Relaxed structures: Co

In pure Co, a fraction x of the Co atoms was replaced by Fe. Every composition used one cell of 6 atoms, and the atoms and the lattice relaxed.

Co (P63/mmc), spin-polarized, relaxed in HISS (doubtful):
{"group": "P6_3/mmc", "cell": {"a": 2.503, "c": 4.517}, "sites": [["Co", "2c", "1/3", "2/3", 0.25]]}

Co (P63/mmc), spin-polarized, relaxed in HSE06 (doubtful):
{"group": "P6_3/mmc", "cell": {"a": 2.492, "c": 4.463}, "sites": [["Co", "2d", "1/3", "2/3", 0.75]]}

FeCo (Amm2), spin-polarized, relaxed in PBEsol (doubtful):
{"group": "Amm2", "cell": {"a": 3.889, "b": 7.293, "c": 4.216}, "sites": [["Co", "2a", 0, 0, 0.334], ["Co", "4e", 0.5, 0.1668, 0.1656], ["Fe", "2b", 0.5, 0, 0.6665], ["Fe", "4d", 0, 0.1673, 0.8341]]}

FeCo (Amm2), spin-polarized, relaxed in r2SCAN (doubtful):
{"group": "Amm2", "cell": {"a": 4.165, "b": 7.213, "c": 4.593}, "sites": [["Co", "2b", 0.5, 0, 0.638], ["Co", "4d", 0, 0.1668, 0.8643], ["Fe", "2a", 0, 0, 0.3747], ["Fe", "4e", 0.5, 0.1696, 0.1293]]}

FeCo (Amm2), spin-polarized, relaxed in HISS (doubtful):
{"group": "Amm2", "cell": {"a": 4.404, "b": 8.24, "c": 4.264}, "sites": [["Co", "2a", 0, 0, 0.6335], ["Co", "4e", 0.5, 0.1675, 0.8624], ["Fe", "2b", 0.5, 0, 0.3531], ["Fe", "4d", 0, 0.1649, 0.1443]]}

FeCo (Amm2), spin-polarized, relaxed in HSE06 (doubtful):
{"group": "Amm2", "cell": {"a": 4.371, "b": 8.079, "c": 4.224}, "sites": [["Co", "2a", 0, 0, 0.6323], ["Co", "4e", 0.5, 0.1673, 0.8665], ["Fe", "2b", 0.5, 0, 0.3527], ["Fe", "4d", 0, 0.1642, 0.141]]}

Fe5Co (P-62m), relaxed in PBEsol:
{"group": "P-62m", "cell": {"a": 4.205, "c": 3.847}, "sites": [["Co", "1b", 0, 0, 0.5], ["Fe", "2d", "1/3", "2/3", 0.5], ["Fe", "3f", 0, 0.3342, 0]]}

Fe5Co (P-62m), relaxed in r2SCAN:
{"group": "P-62m", "cell": {"a": 4.213, "c": 3.852}, "sites": [["Co", "1b", 0, 0, 0.5], ["Fe", "2d", "1/3", "2/3", 0.5], ["Fe", "3f", 0, 0.3343, 0]]}

Fe5Co (P-62m), relaxed in HISS:
{"group": "P-62m", "cell": {"a": 4.16, "c": 3.921}, "sites": [["Co", "1b", 0, 0, 0.5], ["Fe", "2d", "1/3", "2/3", 0.5], ["Fe", "3f", 0, 0.335, 0]]}

Fe5Co (P-62m), relaxed in HSE06:
{"group": "P-62m", "cell": {"a": 4.181, "c": 3.818}, "sites": [["Co", "1b", 0, 0, 0.5], ["Fe", "2d", "1/3", "2/3", 0.5], ["Fe", "3f", 0, 0.3384, 0]]}

Fe (P63/mmc), relaxed in HISS:
{"group": "P6_3/mmc", "cell": {"a": 2.399, "c": 3.757}, "sites": [["Fe", "2d", "1/3", "2/3", 0.75]]}
